Relaxed structures: Al3NAs2

Biaxial strain was applied to Al3NAs2 in the (001) plane. Positive strain is tensile. Indices refer to the conventional cell of the ordered crystal (I-4m2). The atoms and the rest of the lattice relaxed, so that the only stress is the imposed one.

Al3NAs2 (I-4m2), relaxed in r2SCAN (VASP):
{"group": "I-4m2", "cell": {"a": 3.726, "c": 15.312}, "sites": [["Al", "2b", 0, 0, 0.5], ["Al", "4e", 0, 0, 0.1958], ["As", "4f", 0, 0.5, 0.5976], ["N", "2c", 0, 0.5, 0.25]]}

Al3NAs2 (I-4m2), relaxed in LDA (GPAW):
{"group": "I-4m2", "cell": {"a": 3.711, "c": 15.074}, "sites": [["Al", "2b", 0, 0, 0.5], ["Al", "4e", 0, 0, 0.1976], ["As", "4f", 0, 0.5, 0.5984], ["N", "2c", 0, 0.5, 0.25]]}

Al3NAs2 (I-4m2), +1.5% biaxial strain in the (001) plane, relaxed in r2SCAN (VASP):
{"group": "I-4m2", "cell": {"a": 3.782, "c": 15.04}, "sites": [["Al", "2b", 0, 0, 0.5], ["Al", "4e", 0, 0, 0.197], ["As", "4f", 0, 0.5, 0.5982], ["N", "2c", 0, 0.5, 0.25]]}

Al3NAs2 (I-4m2), +1.5% biaxial strain in the (001) plane, relaxed in PBEsol (VASP):
{"group": "I-4m2", "cell": {"a": 3.797, "c": 14.868}, "sites": [["Al", "2b", 0, 0, 0.5], ["Al", "4e", 0, 0, 0.1995], ["As", "4f", 0, 0.5, 0.5993], ["N", "2c", 0, 0.5, 0.25]]}

Al3NAs2 (I-4m2), +1.5% biaxial strain in the (001) plane, relaxed in LDA (GPAW):
{"group": "I-4m2", "cell": {"a": 3.766, "c": 14.775}, "sites": [["Al", "2b", 0, 0, 0.5], ["Al", "4e", 0, 0, 0.1991], ["As", "4f", 0, 0.5, 0.5992], ["N", "2c", 0, 0.5, 0.25]]}

Al3NAs2 (I-4m2), +3% biaxial strain in the (001) plane, relaxed in r2SCAN (VASP):
{"group": "I-4m2", "cell": {"a": 3.837, "c": 14.772}, "sites": [["Al", "2b", 0, 0, 0.5], ["Al", "4e", 0, 0, 0.1982], ["As", "4f", 0, 0.5, 0.5988], ["N", "2c", 0, 0.5, 0.25]]}

Al3NAs2 (I-4m2), +3% biaxial strain in the (001) plane, relaxed in PBEsol (VASP):
{"group": "I-4m2", "cell": {"a": 3.853, "c": 14.566}, "sites": [["Al", "2b", 0, 0, 0.5], ["Al", "4e", 0, 0, 0.2012], ["As", "4f", 0, 0.5, 0.6001], ["N", "2c", 0, 0.5, 0.25]]}

Al3NAs2 (I-4m2), +3% biaxial strain in the (001) plane, relaxed in LDA (GPAW):
{"group": "I-4m2", "cell": {"a": 3.822, "c": 14.478}, "sites": [["Al", "2b", 0, 0, 0.5], ["Al", "4e", 0, 0, 0.2007], ["As", "4f", 0, 0.5, 0.5999], ["N", "2c", 0, 0.5, 0.25]]}

Al3NAs2 (I-4m2), +4.5% biaxial strain in the (001) plane, relaxed in r2SCAN (VASP):
{"group": "I-4m2", "cell": {"a": 3.893, "c": 14.508}, "sites": [["Al", "2b", 0, 0, 0.5], ["Al", "4e", 0, 0, 0.1995], ["As", "4f", 0, 0.5, 0.5994], ["N", "2c", 0, 0.5, 0.25]]}

Al3NAs2 (I-4m2), +4.5% biaxial strain in the (001) plane, relaxed in PBEsol (VASP):
{"group": "I-4m2", "cell": {"a": 3.91, "c": 14.271}, "sites": [["Al", "2b", 0, 0, 0.5], ["Al", "4e", 0, 0, 0.2029], ["As", "4f", 0, 0.5, 0.6009], ["N", "2c", 0, 0.5, 0.25]]}

Al3NAs2 (I-4m2), +4.5% biaxial strain in the (001) plane, relaxed in LDA (GPAW):
{"group": "I-4m2", "cell": {"a": 3.878, "c": 14.186}, "sites": [["Al", "2b", 0, 0, 0.5], ["Al", "4e", 0, 0, 0.2023], ["As", "4f", 0, 0.5, 0.6007], ["N", "2c", 0, 0.5, 0.25]]}

Al3NAs2 (I-4m2), +4.5% biaxial strain in the (001) plane, other dimensions held, relaxed in r2SCAN (VASP):
{"group": "I-4m2", "cell": {"a": 3.893, "c": 15.311}, "sites": [["Al", "2b", 0, 0, 0.5], ["Al", "4e", 0, 0, 0.1956], ["As", "4f", 0, 0.5, 0.5977], ["N", "2c", 0, 0.5, 0.25]]}

Al3NAs2 (I-4m2), +4.5% biaxial strain in the (001) plane, other dimensions held, relaxed in PBEsol (VASP):
{"group": "I-4m2", "cell": {"a": 3.91, "c": 15.171}, "sites": [["Al", "2b", 0, 0, 0.5], ["Al", "4e", 0, 0, 0.1978], ["As", "4f", 0, 0.5, 0.5988], ["N", "2c", 0, 0.5, 0.25]]}

Al3NAs2 (I-4m2), +4.5% biaxial strain in the (001) plane, other dimensions held, relaxed in LDA (GPAW):
{"group": "I-4m2", "cell": {"a": 3.878, "c": 15.074}, "sites": [["Al", "2b", 0, 0, 0.5], ["Al", "4e", 0, 0, 0.1975], ["As", "4f", 0, 0.5, 0.5987], ["N", "2c", 0, 0.5, 0.25]]}
